Relaxed structures: Pd

The outermost plane of Pd on both faces of a (10-10) film of Pd was replaced by Ni, Cu or Rh. The film has 4 atoms in its cell. They relaxed, at the in-plane lattice that an earlier step gave it.

A (10-10) film of Pd, about 9 Å thick, relaxed in PBEsol (our DFT code):
4
Lattice="-1.3596 2.2827 0 -1.3596 -2.2827 0 0 0 20.8476" pbc="T T F"
Pd -1.36 -1.141 6.954
Pd -1.36 1.141 9.274
Pd -1.36 -1.141 11.576
Pd -1.36 1.141 13.896

A (10-10) film of Pd, about 9 Å thick, relaxed in LDA (VASP):
4
Lattice="-1.3596 2.2827 0 -1.3596 -2.2827 0 0 0 20.8476" pbc="T T F"
Pd -1.36 -1.141 7.008
Pd -1.36 1.141 9.293
Pd -1.36 -1.141 11.557
Pd -1.36 1.141 13.842

A (10-10) film of Pd, about 9 Å thick, relaxed in r2SCAN (our DFT code):
4
Lattice="-1.3596 2.2827 0 -1.3596 -2.2827 0 0 0 20.8476" pbc="T T F"
Pd -1.36 -1.141 6.899
Pd -1.36 1.141 9.255
Pd -1.36 -1.141 11.594
Pd -1.36 1.141 13.951

A (10-10) film of Pd, about 9 Å thick, with Ni for the outermost Pd, spin-polarized, relaxed in PBEsol (our DFT code):
4
Lattice="-1.3596 2.2827 0 -1.3596 -2.2827 0 0 0 19.9508" pbc="T T F"
Ni -1.36 -1.141 6.709
Pd -1.36 1.141 8.798
Pd -1.36 -1.141 11.153
Ni -1.36 1.141 13.242

A (10-10) film of Pd, about 9 Å thick, with Ni for the outermost Pd, spin-polarized, relaxed in LDA (VASP):
4
Lattice="-1.3596 2.2827 0 -1.3596 -2.2827 0 0 0 19.9508" pbc="T T F"
Ni -1.36 -1.141 6.764
Pd -1.36 1.141 8.816
Pd -1.36 -1.141 11.135
Ni -1.36 1.141 13.187

A (10-10) film of Pd, about 9 Å thick, with Cu for the outermost Pd, relaxed in PBEsol (our DFT code):
4
Lattice="-1.3596 2.2827 0 -1.3596 -2.2827 0 0 0 19.9508" pbc="T T F"
Cu -1.36 -1.141 6.666
Pd -1.36 1.141 8.789
Pd -1.36 -1.141 11.162
Cu -1.36 1.141 13.285

A (10-10) film of Pd, about 9 Å thick, with Cu for the outermost Pd, relaxed in LDA (VASP):
4
Lattice="-1.3596 2.2827 0 -1.3596 -2.2827 0 0 0 19.9508" pbc="T T F"
Cu -1.36 -1.141 6.72
Pd -1.36 1.141 8.806
Pd -1.36 -1.141 11.146
Cu -1.36 1.141 13.231

A (10-10) film of Pd, about 9 Å thick, with Cu for the outermost Pd, relaxed in r2SCAN (our DFT code):
4
Lattice="-1.3596 2.2827 0 -1.3596 -2.2827 0 0 0 19.9508" pbc="T T F"
Cu -1.36 -1.141 6.631
Pd -1.36 1.141 8.766
Pd -1.36 -1.141 11.185
Cu -1.36 1.141 13.32

A (10-10) film of Pd, about 9 Å thick, with Rh for the outermost Pd, relaxed in PBEsol (our DFT code):
4
Lattice="-1.3596 2.2827 0 -1.3596 -2.2827 0 0 0 19.9508" pbc="T T F"
Rh -1.36 -1.141 6.559
Pd -1.36 1.141 8.824
Pd -1.36 -1.141 11.127
Rh -1.36 1.141 13.393

A (10-10) film of Pd, about 9 Å thick, with Rh for the outermost Pd, relaxed in LDA (VASP):
4
Lattice="-1.3596 2.2827 0 -1.3596 -2.2827 0 0 0 19.9508" pbc="T T F"
Rh -1.36 -1.141 6.606
Pd -1.36 1.141 8.842
Pd -1.36 -1.141 11.11
Rh -1.36 1.141 13.345

A (10-10) film of Pd, about 9 Å thick, with Rh for the outermost Pd, relaxed in r2SCAN (our DFT code):
4
Lattice="-1.3596 2.2827 0 -1.3596 -2.2827 0 0 0 19.9508" pbc="T T F"
Rh -1.36 -1.141 6.519
Pd -1.36 1.141 8.809
Pd -1.36 -1.141 11.142
Rh -1.36 1.141 13.432
